Relaxed structures: Ta2WSi6

Films of Ta2WSi6 with (001) faces were cut to different thicknesses. Each has the bulk's composition, and bare surfaces. Indices refer to the conventional cell of the ordered crystal (C222). On the hexagonal axes of the simpler crystal in which W and Ta aren't told apart, (001) is of the type {0001}. The in-plane lattice was held at the bulk's, and all atoms relaxed.

The (001) surface of Ta2WSi6 (C222), 13.1 Å film, relaxed in PBEsol (VASP):
18
Lattice="4.7317 0 0 -2.3333 4.0788 0 0 0 23.8926" pbc="T T F"
Si 3.539 0.75 6.45
Si -1.141 3.329 6.45
Ta 1.199 2.039 6.574
Si 1.137 0.64 8.656
W -1.167 2.039 8.732
Si 1.262 3.438 8.656
Si 0.015 1.295 10.842
Si 2.384 2.783 10.842
Ta 2.366 0 10.862
Ta 1.199 2.039 13.031
Si 3.608 0.644 13.05
Si -1.209 3.435 13.05
Si 1.128 0.655 15.236
W -1.167 2.039 15.161
Si 1.27 3.424 15.236
Ta 2.366 0 17.319
Si -0.042 1.408 17.443
Si 2.44 2.67 17.443
